Relaxed structures: Nb2Mo3

Films of Nb2Mo3 with (100) faces were cut to different thicknesses. Each has the bulk's composition, and bare surfaces. Indices refer to the conventional cell of the ordered crystal (C2/m). On the cubic axes of the simpler crystal in which Nb and Mo aren't told apart, (100) is of the type {211}. The in-plane lattice was held at the bulk's, and all atoms relaxed.

The (100) surface of Nb2Mo3 (C2/m), 6.5 Å film, relaxed in PBE (VASP):
5
Lattice="4.5315 0 0 0 2.7958 0 0 0 18.263" pbc="T T F"
Mo 0 2.74 6.694
Nb 2.266 0.918 7.774
Mo 0 1.861 9.131
Nb 2.266 0.007 10.489
Mo 0 0.981 11.569

The (100) surface of Nb2Mo3 (C2/m), 13.1 Å film, relaxed in PBE (VASP):
10
Lattice="4.5315 0 0 0 2.7958 0 0 0 24.8094" pbc="T T F"
Mo 0 2.698 6.717
Nb 2.266 0.887 7.762
Mo 0 1.868 9.12
Nb 2.266 2.767 10.453
Mo 0 0.944 11.772
Mo 2.266 1.843 13.037
Nb 0 0.019 14.357
Mo 2.266 0.919 15.689
Nb 0 1.899 17.047
Mo 2.266 0.088 18.093

The (100) surface of Nb2Mo3 (C2/m), 19.6 Å film, relaxed in PBE (VASP):
15
Lattice="4.5315 0 0 0 2.7958 0 0 0 31.3558" pbc="T T F"
Mo 0 2.726 6.709
Nb 2.266 0.913 7.757
Mo 0 1.896 9.111
Nb 2.266 2.786 10.439
Mo 0 0.948 11.768
Mo 2.266 1.841 13.039
Nb 0 0.009 14.346
Mo 2.266 0.926 15.678
Nb 0 1.842 17.01
Mo 2.266 0.01 18.316
Mo 0 0.903 19.588
Nb 2.266 1.861 20.916
Mo 0 2.752 22.244
Nb 2.266 0.938 23.598
Mo 0 1.922 24.647
